Relaxed structures: RhCoAl2

In RhCoAl2, every Co atom was replaced by Ni, Ir or Pt. Each began in the structure of RhCoAl2, and the atoms and the lattice relaxed within its symmetry.

RhPtAl2 (P4/mmm), relaxed in PBEsol (SIESTA):
{"group": "P4/mmm", "cell": {"a": 3.099, "c": 5.773}, "sites": [["Al", "2g", 0, 0, 0.2562], ["Pt", "1c", 0.5, 0.5, 0], ["Rh", "1d", 0.5, 0.5, 0.5]]}

RhIrAl2 (P4/mmm), held on the lattice of RhCoAl2, relaxed in PBE (VASP):
{"group": "P4/mmm", "cell": {"a": 2.94, "c": 5.829}, "sites": [["Al", "2g", 0, 0, 0.2537], ["Ir", "1c", 0.5, 0.5, 0], ["Rh", "1d", 0.5, 0.5, 0.5]]}
